Relaxed structures from a DFT study of Ru on Zr's site in ZrO2 (P42/nmc)

They can include metastable forms and reference structures, such as a clean host or a free molecule. Learned potentials proposed many of the starting structures, and made any amorphous part.

A periodic cell (O96RuZr47, charge -4), relaxed in r2SCAN:
144
Lattice="0 -7.2017 10.4544 7.2017 -10.8025 0 7.2017 10.8025 0" pbc="T T T"
O 4.512 0.846 0.181
O 0.945 0.878 0.158
O 8.102 8.04 0.234
O 8.083 -6.382 0.261
O 4.542 -6.307 0.278
O 4.543 -2.701 0.259
O 8.142 -2.706 0.271
O 11.659 -2.747 0.282
O 8.144 0.896 0.265
O 11.686 0.869 0.278
O 4.514 4.459 0.308
O 8.106 4.489 0.266
Zr 11.672 -4.551 1.341
Zr 4.479 -4.491 1.299
Zr 8.089 -4.549 1.277
Zr 0.892 -0.927 1.256
Zr 4.464 -0.88 1.341
Zr 8.107 -0.914 1.318
Zr 11.672 -0.936 1.315
Zr 4.51 2.585 1.313
Zr 8.11 2.697 1.313
Zr 11.681 2.675 1.289
Zr 8.095 6.28 1.329
Zr 8.044 -8.203 1.383
O 13.467 -1.235 2.188
O 9.879 -8.048 2.325
O 2.701 -4.568 2.292
O 9.879 -4.537 2.347
O 6.271 -4.428 2.287
O 2.672 -1.073 2.262
O 6.305 -1.014 2.305
O 9.91 2.654 2.314
O 6.314 2.77 2.307
O 6.29 6.254 2.32
O 6.235 -8.022 2.371
O 9.897 -0.911 2.355
O 7.835 -10.123 2.646
O 4.604 0.89 2.712
O 8.021 -6.145 2.807
O 4.487 -6.256 2.899
O 0.915 -2.792 2.908
O 11.649 -2.803 2.906
O 4.474 -2.712 2.919
O 8.124 -2.735 2.893
O 8.081 0.879 2.872
O 11.73 0.859 2.854
O 4.479 4.497 2.947
O 8.121 4.505 2.878
Ru 8.97 -9.024 3.926
Zr 9.788 -6.376 3.856
Zr 6.295 -6.281 3.896
Zr 2.702 -6.186 3.939
Zr 9.894 -2.775 3.948
Zr 6.294 -2.691 3.893
Zr 13.493 -2.658 3.884
Zr 2.683 -2.488 3.948
Zr 6.224 0.918 3.877
Zr 9.898 0.899 3.919
Zr 6.291 4.525 3.918
Zr 6.296 -9.765 3.979
O 6.112 -11.664 4.827
O 6.247 -4.493 4.924
O 13.567 -4.46 4.934
O 2.676 -4.35 4.937
O 6.437 -0.89 4.902
O 9.922 -0.94 4.923
O 6.519 2.707 4.876
O 9.885 2.745 4.89
O 6.067 -7.996 5.003
O 9.939 -4.587 4.991
O 10.109 -7.919 5.2
O 2.72 -0.901 5.161
O 4.407 -9.866 5.512
O 7.936 -9.896 5.518
O 8.012 -6.263 5.455
O 4.352 -6.215 5.527
O 8.144 -2.74 5.509
O 11.693 -2.732 5.514
O 0.801 -2.598 5.503
O 4.617 -2.63 5.516
O 8.255 0.892 5.521
O 8.184 4.578 5.485
O 12.01 -6.299 5.596
O 4.799 0.945 5.571
Zr 8.142 2.737 6.446
Zr 8.199 -8.066 6.458
Zr 4.523 -8.042 6.534
Zr 8.165 -4.507 6.546
Zr 11.766 -4.514 6.527
Zr 0.932 -4.428 6.483
Zr 4.533 -4.428 6.518
Zr 8.135 -0.895 6.504
Zr 11.756 -0.891 6.474
Zr 4.513 -0.816 6.501
Zr 8.254 -11.674 6.595
Zr 11.721 -8.1 6.593
O 6.334 -11.687 7.497
O 6.358 -8.08 7.549
O 6.338 -4.507 7.541
O 6.334 -0.931 7.55
O 9.946 -0.924 7.543
O 6.388 2.722 7.547
O 2.702 -8.092 7.552
O 2.72 -4.476 7.557
O 9.96 -4.489 7.573
O 13.56 -4.453 7.577
O 9.999 -11.663 7.686
O 9.926 -8.145 7.68
O 8.167 -13.453 8.111
O 4.536 -9.873 8.104
O 8.149 -9.947 8.118
O 0.932 -6.26 8.051
O 4.535 -6.314 8.084
O 8.165 -6.271 8.088
O 11.73 -6.307 8.141
O 4.527 -2.755 8.146
O 8.139 -2.73 8.124
O 11.754 -2.701 8.13
O 8.137 0.844 8.098
O 4.549 0.932 8.144
Zr 2.737 -9.924 9.118
Zr 6.34 -9.904 9.121
Zr 2.714 -6.324 9.106
Zr 6.34 -6.339 9.101
Zr 13.574 -6.333 9.108
Zr 6.333 -2.726 9.15
Zr 9.956 -2.703 9.122
Zr 6.363 0.857 9.135
Zr 6.356 -13.542 9.152
Zr 9.938 -9.924 9.199
Zr 9.938 -6.329 9.18
Zr 2.748 -2.753 9.198
O 6.363 -11.716 10.127
O 2.698 -8.129 10.139
O 6.382 -8.106 10.149
O 13.514 -8.119 10.124
O 6.275 -15.353 10.186
O 9.881 -11.758 10.23
O 9.914 -8.112 10.226
O 2.768 -4.549 10.181
O 6.321 -4.541 10.161
O 9.937 -4.497 10.168
O 6.284 -0.927 10.163
O 9.949 -0.91 10.151

A periodic cell (O96RuZr47, charge -3, atomic moments summing to 1 μB), relaxed in r2SCAN:
144
Lattice="0 -7.2017 10.4544 7.2017 -10.8025 0 7.2017 10.8025 0" pbc="T T T"
O 0.903 0.887 0.183
O 4.502 0.897 0.187
O 4.513 -6.28 0.268
O 8.094 -6.323 0.288
O 4.537 -2.679 0.267
O 8.11 -2.707 0.286
O 11.695 -2.71 0.284
O 8.145 0.905 0.288
O 11.666 0.91 0.284
O 4.506 4.483 0.283
O 8.094 4.525 0.268
O 8.075 8.124 0.259
Zr 8.131 -8.178 1.329
Zr 4.514 -4.465 1.3
Zr 8.104 -4.531 1.325
Zr 11.708 -4.526 1.319
Zr 8.116 -0.903 1.325
Zr 11.691 -0.898 1.317
Zr 0.926 -0.848 1.331
Zr 4.481 -0.84 1.327
Zr 4.474 2.634 1.338
Zr 8.111 2.723 1.304
Zr 11.7 2.723 1.305
Zr 8.092 6.337 1.294
O 6.3 -8.026 2.317
O 9.902 -7.875 2.278
O 2.698 -4.479 2.306
O 6.3 -4.497 2.315
O 2.704 -1.121 2.265
O 6.308 -0.972 2.321
O 13.498 -0.965 2.31
O 9.905 2.694 2.33
O 6.31 2.769 2.313
O 6.307 6.304 2.32
O 9.909 -4.512 2.356
O 9.906 -0.891 2.367
O 8.039 -9.903 2.727
O 4.568 0.901 2.728
O 4.477 -6.277 2.873
O 8.079 -6.224 2.923
O 4.528 -2.763 2.912
O 0.868 -2.745 2.902
O 8.13 -2.721 2.897
O 11.678 -2.724 2.892
O 8.091 0.896 2.879
O 11.716 0.904 2.877
O 8.131 4.523 2.87
O 4.537 4.555 2.912
Zr 6.365 -9.905 3.834
Zr 2.696 -2.687 3.84
Zr 6.241 0.9 3.837
Zr 2.704 -6.264 3.92
Zr 6.282 -6.31 3.929
Zr 9.912 -6.305 3.85
Zr 6.32 -2.689 3.935
Zr 9.903 -2.738 3.947
Zr 13.478 -2.688 3.932
Zr 9.904 0.894 3.941
Zr 6.337 4.491 3.928
O 6.133 -11.681 4.893
O 6.193 -8.126 4.909
O 6.302 -4.5 4.937
O 13.506 -4.5 4.938
O 6.414 -0.876 4.914
O 9.909 -0.941 4.939
O 6.465 2.68 4.893
O 9.896 2.743 4.915
Ru 9.902 -9.901 5.049
O 9.897 -4.557 4.984
O 2.708 -4.444 4.95
O 9.892 -7.882 5.117
O 2.716 -1.117 5.114
O 4.367 -9.894 5.532
O 7.893 -9.927 5.503
O 4.484 -6.273 5.487
O 7.938 -6.316 5.542
O 11.855 -6.319 5.526
O 0.752 -2.679 5.524
O 4.665 -2.684 5.537
O 8.122 -2.728 5.517
O 11.677 -2.738 5.518
O 4.708 0.92 5.503
O 8.237 0.893 5.53
O 8.13 4.541 5.487
Zr 4.518 -8.094 6.5
Zr 0.891 -4.471 6.517
Zr 4.517 -4.473 6.519
Zr 8.099 -4.533 6.536
Zr 11.708 -4.534 6.533
Zr 8.095 -0.9 6.518
Zr 11.719 -0.899 6.511
Zr 8.088 2.707 6.492
Zr 8.193 -11.712 6.59
Zr 8.167 -8.112 6.556
Zr 11.608 -8.094 6.585
Zr 4.445 -0.894 6.56
O 6.32 -11.699 7.545
O 2.707 -8.093 7.541
O 6.287 2.692 7.538
O 6.315 -8.119 7.554
O 2.702 -4.507 7.551
O 6.303 -4.493 7.569
O 9.906 -4.497 7.576
O 13.505 -4.497 7.567
O 6.292 -0.883 7.559
O 9.901 -0.903 7.559
O 9.921 -11.791 7.731
O 9.886 -8.015 7.733
O 8.112 -13.523 8.134
O 4.51 -9.906 8.119
O 8.139 -9.916 8.124
O 0.892 -6.31 8.068
O 4.515 -6.304 8.07
O 8.103 -6.27 8.134
O 11.696 -6.287 8.127
O 4.503 -2.731 8.135
O 8.098 -2.693 8.121
O 11.711 -2.691 8.121
O 4.466 0.913 8.122
O 8.098 0.914 8.115
Zr 2.702 -9.886 9.131
Zr 6.303 -9.889 9.143
Zr 2.701 -6.314 9.091
Zr 6.295 -6.299 9.127
Zr 13.513 -6.306 9.121
Zr 9.907 -2.673 9.132
Zr 6.303 0.911 9.136
Zr 6.306 -13.508 9.153
Zr 9.903 -9.914 9.21
Zr 9.896 -6.298 9.199
Zr 2.711 -2.713 9.2
Zr 6.302 -2.708 9.153
O 6.277 -15.32 10.167
O 6.318 -11.699 10.161
O 9.899 -11.718 10.25
O 2.709 -8.09 10.151
O 6.347 -8.085 10.166
O 9.907 -8.113 10.247
O 13.453 -8.089 10.155
O 2.698 -4.546 10.171
O 6.337 -4.513 10.169
O 9.901 -4.457 10.183
O 6.288 -0.894 10.166
O 9.905 -0.875 10.164

A periodic cell (O96RuZr47, charge -1, atomic moments summing to 1 μB), relaxed in r2SCAN:
144
Lattice="0 -7.2017 10.4544 7.2017 -10.8025 0 7.2017 10.8025 0" pbc="T T T"
O 4.503 -6.304 0.282
O 8.104 -6.302 0.265
O 4.498 -2.701 0.263
O 8.1 -2.697 0.281
O 11.705 -2.696 0.281
O 0.885 0.9 0.267
O 4.516 0.899 0.268
O 8.099 0.901 0.278
O 11.707 0.903 0.279
O 4.503 4.5 0.267
O 8.1 4.497 0.282
O 8.103 8.102 0.265
Zr 8.142 -8.114 1.317
Zr 4.509 -4.492 1.304
Zr 8.096 -4.51 1.305
Zr 11.709 -4.511 1.306
Zr 0.94 -0.889 1.313
Zr 4.461 -0.892 1.313
Zr 8.085 -0.893 1.319
Zr 11.718 -0.892 1.318
Zr 4.462 2.687 1.317
Zr 8.085 2.696 1.32
Zr 11.723 2.696 1.321
Zr 8.096 6.312 1.304
O 6.342 -8.144 2.345
O 9.903 -7.823 2.261
O 2.702 -4.544 2.329
O 6.303 -4.5 2.334
O 9.902 -4.456 2.334
O 2.7 -1.177 2.259
O 6.262 -0.857 2.343
O 9.902 -0.872 2.334
O 13.543 -0.855 2.342
O 6.262 2.658 2.344
O 9.903 2.675 2.331
O 6.301 6.303 2.334
O 8.26 -9.9 2.898
O 4.515 -6.34 2.889
O 8.073 -6.235 2.901
O 0.871 -2.767 2.898
O 4.532 -2.765 2.897
O 8.091 -2.661 2.892
O 11.714 -2.657 2.893
O 4.344 0.901 2.898
O 8.075 0.9 2.9
O 11.731 0.901 2.9
O 8.091 4.458 2.89
O 4.53 4.57 2.903
Zr 6.412 -9.902 3.873
Zr 2.703 -6.315 3.91
Zr 6.307 -6.301 3.938
Zr 9.903 -6.284 3.889
Zr 2.7 -2.717 3.885
Zr 6.297 -2.699 3.938
Zr 9.901 -2.688 3.917
Zr 13.508 -2.7 3.938
Zr 6.192 0.9 3.873
Zr 9.903 0.9 3.903
Zr 6.298 4.5 3.936
Ru 2.701 0.902 4.22
O 9.904 2.699 4.945
O 6.341 -11.684 4.953
O 6.342 -8.12 4.956
O 9.904 -8.01 4.97
O 2.703 -4.532 4.952
O 6.304 -4.5 4.959
O 9.901 -4.47 4.961
O 13.504 -4.502 4.959
O 2.7 -0.99 4.966
O 6.262 -0.881 4.953
O 9.904 -0.899 4.952
O 6.262 2.682 4.955
O 4.49 -9.903 5.509
O 8.169 -9.902 5.496
O 4.522 -6.318 5.499
O 8.078 -6.274 5.518
O 11.724 -6.275 5.517
O 0.88 -2.725 5.51
O 4.527 -2.725 5.511
O 8.083 -2.683 5.506
O 11.723 -2.684 5.506
O 4.434 0.901 5.495
O 8.115 0.899 5.509
O 8.084 4.485 5.497
Zr 8.115 -11.728 6.528
Zr 4.509 -8.122 6.527
Zr 8.116 -8.077 6.528
Zr 11.692 -8.078 6.529
Zr 0.897 -4.517 6.53
Zr 4.505 -4.519 6.531
Zr 8.103 -4.48 6.54
Zr 11.701 -4.482 6.54
Zr 4.491 -0.925 6.527
Zr 8.1 -0.881 6.535
Zr 11.706 -0.879 6.535
Zr 8.095 2.681 6.527
O 6.306 -11.706 7.562
O 9.903 -11.709 7.576
O 2.702 -8.102 7.551
O 6.309 -8.101 7.562
O 9.904 -8.097 7.579
O 2.702 -4.513 7.556
O 6.302 -4.497 7.572
O 9.902 -4.494 7.574
O 13.502 -4.498 7.571
O 6.297 -0.902 7.561
O 9.902 -0.889 7.565
O 6.298 2.702 7.564
O 8.107 -13.507 8.114
O 4.508 -9.899 8.116
O 8.106 -9.903 8.113
O 0.895 -6.302 8.109
O 4.508 -6.302 8.11
O 8.108 -6.3 8.121
O 11.697 -6.301 8.121
O 4.498 -2.704 8.113
O 8.104 -2.699 8.124
O 11.701 -2.7 8.123
O 4.5 0.901 8.113
O 8.097 0.903 8.114
Zr 6.303 -13.506 9.15
Zr 6.314 -9.899 9.148
Zr 9.904 -9.897 9.149
Zr 2.701 -6.303 9.116
Zr 6.293 0.904 9.149
Zr 2.702 -9.905 9.15
Zr 6.305 -6.304 9.155
Zr 9.903 -6.302 9.159
Zr 13.5 -6.301 9.155
Zr 2.701 -2.699 9.157
Zr 6.3 -2.703 9.151
Zr 9.902 -2.706 9.158
O 6.287 -15.301 10.179
O 6.304 -11.702 10.178
O 9.904 -11.701 10.177
O 2.7 -8.086 10.156
O 6.319 -8.105 10.177
O 9.903 -8.098 10.187
O 13.488 -8.103 10.178
O 2.702 -4.521 10.161
O 6.315 -4.501 10.179
O 9.903 -4.504 10.187
O 6.3 -0.899 10.178
O 9.901 -0.901 10.173

A periodic cell (O96RuZr47, charge +1, atomic moments summing to 2.8 μB), relaxed in r2SCAN:
144
Lattice="0 -7.2017 10.4544 7.2017 -10.8025 0 7.2017 10.8025 0" pbc="T T T"
O 8.102 -6.284 0.245
O 4.497 -2.72 0.246
O 4.502 4.52 0.246
O 8.105 8.082 0.246
O 4.509 -6.318 0.281
O 8.082 -2.691 0.29
O 11.726 -2.688 0.29
O 0.923 0.902 0.341
O 4.482 0.902 0.342
O 8.09 0.897 0.277
O 11.714 0.9 0.276
O 8.089 4.483 0.28
Zr 8.153 -8.062 1.297
Zr 4.518 -4.508 1.302
Zr 8.085 -4.498 1.301
Zr 11.72 -4.497 1.3
Zr 0.949 -0.939 1.293
Zr 4.451 -0.94 1.296
Zr 8.068 -0.893 1.322
Zr 11.735 -0.892 1.322
Zr 4.451 2.742 1.294
Zr 8.07 2.687 1.322
Zr 11.734 2.688 1.323
Zr 8.085 6.295 1.302
O 9.903 -7.767 2.233
O 2.699 -1.235 2.23
O 2.702 -4.558 2.339
O 6.303 -4.501 2.348
O 9.902 -4.447 2.34
O 9.903 -0.86 2.334
O 9.902 2.663 2.335
O 6.301 6.301 2.349
O 6.373 -8.207 2.36
O 6.231 -0.795 2.362
O 13.576 -0.793 2.361
O 6.228 2.594 2.361
O 4.532 -6.375 2.892
O 8.063 -6.229 2.885
O 0.861 -2.78 2.879
O 4.541 -2.775 2.878
O 8.073 -2.625 2.895
O 11.731 -2.623 2.895
O 8.076 0.901 2.898
O 11.73 0.902 2.897
O 8.072 4.425 2.892
O 4.54 4.576 2.886
O 8.394 -9.896 3.047
O 4.207 0.894 3.048
Zr 2.701 -2.782 3.85
Zr 6.349 -9.902 3.897
Zr 2.701 -6.353 3.9
Zr 9.902 -6.221 3.856
Zr 6.286 -2.7 3.946
Zr 9.902 -2.651 3.9
Zr 13.519 -2.702 3.946
Zr 6.256 0.899 3.897
Zr 9.903 0.899 3.887
Zr 6.286 4.499 3.949
Zr 6.317 -6.303 3.951
Ru 2.7 0.901 4.29
O 2.683 -0.945 4.847
O 9.917 -8.056 4.852
O 2.702 -4.586 4.942
O 6.436 -11.675 4.973
O 6.429 -8.129 4.977
O 6.301 -4.501 4.968
O 13.504 -4.502 4.968
O 9.901 -4.416 4.952
O 6.173 -0.873 4.976
O 9.898 -0.872 4.972
O 6.166 2.671 4.975
O 9.909 2.669 4.966
O 4.581 -9.906 5.47
O 4.552 -6.345 5.506
O 8.15 -6.263 5.507
O 11.658 -6.26 5.509
O 0.946 -2.743 5.496
O 4.451 -2.738 5.493
O 8.05 -2.657 5.502
O 11.755 -2.656 5.501
O 8.022 0.902 5.47
O 8.052 4.454 5.505
O 8.339 -9.896 5.595
O 4.261 0.896 5.596
Zr 4.5 -8.13 6.545
Zr 0.899 -4.539 6.535
Zr 4.5 -4.536 6.535
Zr 8.106 -4.46 6.54
Zr 11.7 -4.46 6.54
Zr 8.105 -0.875 6.545
Zr 11.704 -0.875 6.549
Zr 8.086 -11.772 6.557
Zr 8.081 -8.032 6.574
Zr 11.718 -8.034 6.566
Zr 4.522 -0.97 6.566
Zr 8.098 2.673 6.55
O 9.901 -11.737 7.547
O 6.297 -11.711 7.585
O 2.7 -8.106 7.553
O 6.295 -8.095 7.59
O 9.902 -8.076 7.555
O 2.699 -4.504 7.552
O 6.304 -4.495 7.575
O 9.903 -4.511 7.576
O 13.5 -4.496 7.578
O 6.309 -0.912 7.585
O 9.903 -0.878 7.567
O 6.305 2.704 7.589
O 8.093 -13.496 8.098
O 4.504 -9.901 8.095
O 8.094 -9.9 8.136
O 0.899 -6.299 8.136
O 4.5 -6.297 8.137
O 8.092 -6.315 8.123
O 11.711 -6.314 8.121
O 4.509 -2.693 8.098
O 8.116 -2.703 8.116
O 11.691 -2.7 8.117
O 4.509 0.893 8.136
O 8.099 0.901 8.095
Zr 2.7 -9.925 9.144
Zr 9.902 -9.889 9.142
Zr 2.7 -2.677 9.131
Zr 6.295 -13.511 9.151
Zr 6.306 -9.902 9.161
Zr 2.699 -6.296 9.15
Zr 6.298 -6.302 9.176
Zr 9.902 -6.307 9.159
Zr 13.502 -6.3 9.175
Zr 6.312 -2.709 9.152
Zr 9.903 -2.724 9.171
Zr 6.296 0.902 9.162
O 2.702 -8.103 10.146
O 2.702 -4.495 10.147
O 6.304 -15.301 10.197
O 6.296 -11.708 10.195
O 9.905 -11.687 10.169
O 6.295 -8.106 10.2
O 9.905 -8.102 10.185
O 13.512 -8.103 10.199
O 6.298 -4.5 10.195
O 9.899 -4.514 10.197
O 6.306 -0.905 10.194
O 9.899 -0.916 10.18

A periodic cell (O96RuZr47, charge +3, atomic moments summing to 0.9 μB), relaxed in r2SCAN:
144
Lattice="0 -7.2017 10.4544 7.2017 -10.8025 0 7.2017 10.8025 0" pbc="T T T"
O 8.112 -6.256 0.214
O 4.494 -2.753 0.225
O 4.498 4.546 0.215
O 8.111 8.053 0.225
O 4.524 -6.342 0.276
O 8.07 -2.676 0.284
O 11.741 -2.672 0.283
O 8.069 0.895 0.275
O 11.737 0.897 0.273
O 8.076 4.461 0.276
O 0.971 0.903 0.385
O 4.441 0.9 0.383
Zr 4.457 2.791 1.247
Zr 8.15 -8.01 1.251
Zr 4.53 -4.538 1.296
Zr 8.075 -4.478 1.285
Zr 11.731 -4.476 1.285
Zr 0.946 -0.984 1.255
Zr 4.455 -0.988 1.257
Zr 8.056 -0.887 1.33
Zr 11.748 -0.884 1.329
Zr 8.062 2.67 1.334
Zr 11.745 2.672 1.335
Zr 8.076 6.265 1.296
O 9.906 -7.806 2.249
O 9.9 -4.476 2.348
O 2.7 -1.205 2.253
O 9.904 -0.876 2.333
O 9.902 2.676 2.344
O 6.41 -8.265 2.386
O 2.704 -4.535 2.358
O 6.306 -4.504 2.355
O 6.196 -0.743 2.393
O 13.61 -0.745 2.393
O 6.195 2.542 2.388
O 6.299 6.299 2.354
O 4.544 -6.386 2.888
O 8.057 -6.243 2.857
O 0.854 -2.777 2.853
O 4.549 -2.771 2.852
O 8.063 -2.617 2.885
O 11.741 -2.621 2.884
O 8.099 0.899 2.895
O 11.707 0.901 2.894
O 8.064 4.421 2.887
O 4.548 4.567 2.858
O 8.488 -9.905 3.085
O 4.116 0.889 3.085
Zr 9.905 -6.167 3.806
Zr 2.701 -2.842 3.804
Zr 2.703 -6.369 3.917
Zr 6.316 -6.302 3.946
Zr 6.29 -2.706 3.939
Zr 13.514 -2.706 3.937
Zr 9.902 -2.638 3.908
Zr 9.903 0.899 3.891
Zr 6.291 4.499 3.943
Zr 6.263 -9.902 3.973
Zr 6.341 0.898 3.973
Ru 2.702 0.9 4.208
O 9.913 -8.235 4.84
O 2.69 -0.768 4.843
O 2.7 -4.583 4.933
O 9.904 -4.424 4.935
O 6.379 -11.71 5.006
O 6.372 -8.097 5.009
O 6.302 -4.504 4.977
O 13.504 -4.504 4.978
O 6.232 -0.909 5.009
O 9.901 -0.864 4.983
O 6.224 2.704 5.007
O 9.906 2.657 4.982
O 4.597 -9.905 5.461
O 4.514 -6.323 5.511
O 8.228 -6.329 5.478
O 11.576 -6.327 5.479
O 1.029 -2.68 5.464
O 4.374 -2.678 5.462
O 8.089 -2.685 5.494
O 11.72 -2.683 5.494
O 8.007 0.9 5.462
O 8.088 4.477 5.51
O 8.214 -9.896 5.565
O 4.39 0.896 5.564
Zr 0.911 -4.504 6.532
Zr 4.489 -4.504 6.534
Zr 8.112 -4.495 6.533
Zr 11.693 -4.497 6.531
Zr 8.114 -0.904 6.543
Zr 11.693 -0.904 6.544
Zr 8.037 -11.735 6.601
Zr 4.488 -8.106 6.552
Zr 8.035 -8.07 6.617
Zr 11.768 -8.074 6.613
Zr 4.569 -0.936 6.605
Zr 8.115 2.696 6.556
O 9.902 -11.712 7.516
O 9.902 -8.113 7.525
O 2.7 -4.471 7.549
O 6.269 -11.716 7.617
O 2.702 -8.088 7.566
O 6.27 -8.099 7.627
O 6.306 -4.502 7.571
O 9.903 -4.55 7.572
O 13.499 -4.502 7.574
O 6.336 -0.914 7.619
O 9.903 -0.9 7.577
O 6.333 2.706 7.624
O 8.08 -13.485 8.078
O 4.493 -9.908 8.079
O 8.076 -9.909 8.133
O 8.081 -6.331 8.118
O 11.723 -6.33 8.116
O 4.522 -2.684 8.079
O 8.123 -2.728 8.104
O 11.683 -2.725 8.104
O 4.53 0.894 8.133
O 8.114 0.896 8.079
O 0.907 -6.283 8.15
O 4.494 -6.28 8.15
Zr 6.281 -13.518 9.144
Zr 2.702 -9.955 9.13
Zr 9.904 -9.874 9.134
Zr 2.7 -2.658 9.103
Zr 6.322 -2.715 9.147
Zr 6.28 -9.908 9.17
Zr 2.7 -6.303 9.178
Zr 6.291 -6.302 9.183
Zr 9.902 -6.304 9.151
Zr 13.51 -6.298 9.18
Zr 9.902 -2.741 9.17
Zr 6.327 0.898 9.172
O 2.704 -8.134 10.149
O 2.705 -4.465 10.137
O 6.339 -15.301 10.21
O 6.292 -11.715 10.209
O 9.907 -11.666 10.16
O 6.26 -8.11 10.223
O 9.904 -8.095 10.18
O 13.552 -8.104 10.22
O 6.265 -4.501 10.209
O 9.901 -4.53 10.206
O 6.313 -0.91 10.21
O 9.901 -0.945 10.194

A periodic cell (O96RuZr47, charge +4, atomic moments summing to 1.9 μB), relaxed in r2SCAN:
144
Lattice="0 -7.2017 10.4544 7.2017 -10.8025 0 7.2017 10.8025 0" pbc="T T T"
O 4.513 -6.323 0.25
O 8.119 -6.299 0.24
O 4.511 -2.756 0.218
O 8.079 -2.687 0.249
O 11.723 0.885 0.236
O 4.452 4.509 0.248
O 8.072 8.044 0.236
O 11.716 -2.692 0.262
O 0.901 0.903 0.301
O 4.489 0.893 0.306
O 8.066 0.901 0.256
O 8.091 4.469 0.253
Zr 0.799 -0.961 1.236
Zr 4.602 -0.977 1.213
Zr 8.098 -8.053 1.281
Zr 4.505 -4.542 1.285
Zr 8.062 -4.485 1.267
Zr 11.736 -4.481 1.282
Zr 8.091 -0.89 1.294
Zr 11.684 -0.909 1.287
Zr 4.479 2.738 1.29
Zr 8.074 2.668 1.319
Zr 11.704 2.675 1.299
Zr 8.102 6.253 1.286
O 2.728 -0.752 2.158
O 9.89 -4.534 2.336
O 9.891 -0.905 2.346
O 9.893 2.728 2.343
O 6.335 -8.217 2.375
O 2.701 -4.506 2.381
O 6.28 -4.473 2.352
O 13.461 -0.852 2.374
O 6.293 -0.819 2.374
O 6.251 2.611 2.389
O 6.325 6.349 2.359
O 9.874 -8.225 2.491
O 8.077 -6.305 2.832
O 4.479 -2.636 2.836
O 4.505 4.503 2.818
O 8.152 -10.068 2.91
O 4.528 -6.342 2.868
O 8.089 -2.687 2.861
O 11.701 -2.699 2.875
O 0.931 -2.607 2.86
O 4.398 0.888 2.948
O 8.11 0.921 2.88
O 11.65 0.921 2.854
O 8.077 4.476 2.866
Ru 2.677 0.616 3.525
Zr 9.898 -6.105 3.826
Zr 6.174 -9.877 3.948
Zr 2.704 -6.367 3.915
Zr 6.294 -6.308 3.923
Zr 2.711 -2.865 3.895
Zr 6.297 -2.711 3.9
Zr 13.498 -2.702 3.924
Zr 9.894 -2.62 3.899
Zr 9.872 0.905 3.897
Zr 6.302 4.479 3.886
Zr 6.347 0.916 4.032
O 2.633 -0.78 4.691
O 9.969 -4.407 4.934
O 6.446 -11.668 4.995
O 9.249 -9.068 5.038
O 6.347 -8.073 5.005
O 2.737 -4.567 4.973
O 13.408 -4.569 4.965
O 6.313 -4.507 4.972
O 6.307 -0.943 4.985
O 9.907 -0.864 4.987
O 9.91 2.661 4.979
O 6.323 2.767 5.021
O 11.404 -6.471 5.435
O 4.585 -9.909 5.457
O 8.106 -9.832 5.512
O 4.509 -6.311 5.5
O 8.29 -6.317 5.454
O 0.965 -2.752 5.471
O 4.392 -2.664 5.469
O 8.12 -2.7 5.475
O 11.785 -2.667 5.489
O 4.663 0.926 5.546
O 8.033 0.901 5.479
O 8.142 4.497 5.484
Zr 4.485 -8.098 6.539
Zr 8.103 -4.475 6.529
Zr 11.693 -4.54 6.501
Zr 8.12 -0.914 6.54
Zr 11.691 -0.91 6.548
Zr 8.054 -11.827 6.605
Zr 11.816 -8.14 6.625
Zr 0.914 -4.552 6.56
Zr 4.487 -4.492 6.55
Zr 4.593 -0.873 6.553
Zr 8.13 2.71 6.551
Zr 8.032 -7.963 6.679
O 9.921 -11.675 7.436
O 9.919 -8.081 7.509
O 6.276 -11.718 7.612
O 2.713 -8.092 7.574
O 6.243 -8.073 7.636
O 9.896 -4.558 7.553
O 6.311 -4.519 7.582
O 13.515 -4.489 7.572
O 2.691 -4.445 7.599
O 6.336 -0.897 7.614
O 9.911 -0.931 7.583
O 6.361 2.7 7.648
O 8.098 -13.436 8.091
O 4.495 -9.92 8.073
O 8.075 -9.889 8.085
O 0.921 -6.281 8.115
O 4.473 -6.251 8.129
O 8.078 -6.336 8.113
O 11.755 -6.291 8.077
O 11.686 -2.754 8.083
O 4.527 -2.692 8.094
O 8.11 -2.73 8.084
O 4.52 0.91 8.129
O 8.125 0.881 8.083
Zr 6.275 -13.524 9.135
Zr 2.709 -9.944 9.128
Zr 6.291 -9.932 9.14
Zr 9.885 -9.892 9.111
Zr 9.941 -6.298 9.116
Zr 2.728 -2.708 9.141
Zr 6.316 -2.719 9.143
Zr 9.903 -2.73 9.147
Zr 2.701 -6.325 9.194
Zr 6.26 -6.281 9.179
Zr 13.532 -6.29 9.172
Zr 6.337 0.869 9.162
O 9.892 -11.68 10.129
O 2.681 -8.153 10.149
O 6.322 -15.297 10.212
O 6.313 -11.727 10.2
O 6.266 -8.118 10.204
O 9.891 -8.098 10.16
O 13.541 -8.113 10.214
O 2.699 -4.496 10.243
O 6.251 -4.489 10.226
O 9.919 -4.527 10.187
O 6.277 -0.934 10.213
O 9.897 -0.937 10.204
